Relaxed structures: In6PSb5

Films of In6PSb5 were cut with (100) or (110) faces. Each has the bulk's composition, and bare surfaces. Indices refer to the conventional cell of the ordered crystal (C2/m). On the cubic axes of the simpler crystal in which P and Sb aren't told apart, (100) is of the type {110} and (110) is of the type {210}. The in-plane lattice was held at the bulk's, and all atoms relaxed.

In6PSb5 (C2/m), relaxed in PBEsol (VASP):
{"group": "C2/m", "cell": {"a": 14.259, "b": 4.123, "c": 11.883, "beta": 115.46}, "sites": [["In", "4i", 0.009, 0.5, 0.2689], ["In", "4i", 0.1424, 0, 0.5736], ["In", "4i", 0.1681, 0, 0.087], ["P", "2d", 0, 0.5, 0.5], ["Sb", "2b", 0, 0.5, 0], ["Sb", "4i", 0.1624, 0, 0.8318], ["Sb", "4i", 0.1774, 0, 0.344]]}

The (100) surface of In6PSb5 (C2/m), 12.9 Å film, relaxed in r2SCAN (VASP):
24
Lattice="12.0063 0 0 0 4.1844 0 0 0 24.0052" pbc="T T F"
Sb 6.405 2.092 5.985
In 3.239 2.092 6.538
Sb 0.055 2.092 6.732
In 9.15 2.092 7.125
In 6.241 0 7.951
In 0.311 0 8.743
Sb 3.423 0 8.687
P 8.688 0 8.815
In 9.102 2.092 10.65
In 3.178 2.092 10.839
Sb 0.038 2.092 10.906
Sb 6.222 2.092 11.129
Sb 3.066 0 12.877
Sb 9.25 0 13.099
In 6.109 0 13.166
In 0.185 0 13.356
P 0.6 2.092 15.191
Sb 5.865 2.092 15.318
In 8.977 2.092 15.262
In 3.047 2.092 16.055
In 0.137 0 16.88
Sb 9.233 0 17.273
In 6.048 0 17.467
Sb 2.882 0 18.021

The (100) surface of In6PSb5 (C2/m), 12.9 Å film, relaxed in PBEsol (VASP):
24
Lattice="11.8831 0 0 0 4.1227 0 0 0 24.0052" pbc="T T F"
Sb 6.245 2.061 6.168
Sb 0.233 2.061 6.748
In 3.284 2.061 6.91
In 9.137 2.061 7.02
In 6.299 0 8.236
In 0.02 0 8.825
P 8.97 0 8.783
Sb 3.342 0 9.029
In 8.995 2.061 10.646
Sb 6.033 2.061 10.694
Sb 0.057 2.061 11.049
In 3.044 2.061 11.193
In 6.148 0 12.812
Sb 9.135 0 12.957
Sb 3.159 0 13.311
In 0.197 0 13.359
Sb 5.85 2.061 14.976
P 0.223 2.061 15.222
In 9.172 2.061 15.181
In 2.893 2.061 15.769
In 0.055 0 16.986
In 5.908 0 17.095
Sb 8.959 0 17.257
Sb 2.947 0 17.837

The (110) surface of In6PSb5 (C2/m), 7.9 Å film, relaxed in r2SCAN (VASP):
24
Lattice="7.4535 0.0118 0 -2.5089 10.929 0 0 0 19.7342" pbc="T T F"
Sb 2.429 1.917 5.7
In 3.856 5.241 6.005
Sb -1.461 7.782 6.592
In -1.214 10.609 7.097
In 4.355 1.849 7.795
In 1.126 3.26 7.854
Sb 5.939 4.243 8.151
P 2.486 5.692 8.454
Sb 3.733 10.843 8.568
In 0.133 6.749 8.691
In 4.067 7.897 8.732
Sb 0.039 10.052 9.67
Sb 2.607 1.934 10.064
In 6.033 4.101 11.002
In 2.513 5.237 11.043
Sb 6.367 1.155 11.166
P 0.161 6.294 11.281
Sb 4.161 7.755 11.583
In 1.521 8.726 11.88
In -1.709 10.137 11.939
In 3.861 1.376 12.637
Sb 4.108 4.204 13.142
In -1.21 6.745 13.73
Sb 0.217 10.069 14.034

The (110) surface of In6PSb5 (C2/m), 7.9 Å film, relaxed in PBEsol (VASP):
24
Lattice="7.4216 0.0001 0 -2.5152 10.8228 0 0 0 19.7342" pbc="T T F"
Sb 2.429 1.968 5.725
In 3.764 5.091 6.051
Sb -1.472 7.682 6.583
In -1.229 10.525 7.074
In 4.298 1.845 7.869
In 1.053 3.211 7.891
Sb 5.859 4.262 8.182
P 2.464 5.615 8.462
Sb 3.702 10.726 8.579
In 0.142 6.737 8.706
In 4.056 7.782 8.724
Sb 0.082 9.931 9.613
Sb 2.535 1.93 10.121
In 5.982 4.079 11.01
In 2.474 5.123 11.028
Sb 6.336 1.135 11.155
P 0.152 6.246 11.272
Sb 4.179 7.6 11.553
In 1.563 8.65 11.843
In -1.681 10.016 11.865
In 3.845 1.336 12.66
Sb 4.088 4.179 13.151
In -1.148 6.77 13.683
Sb 0.188 9.892 14.009
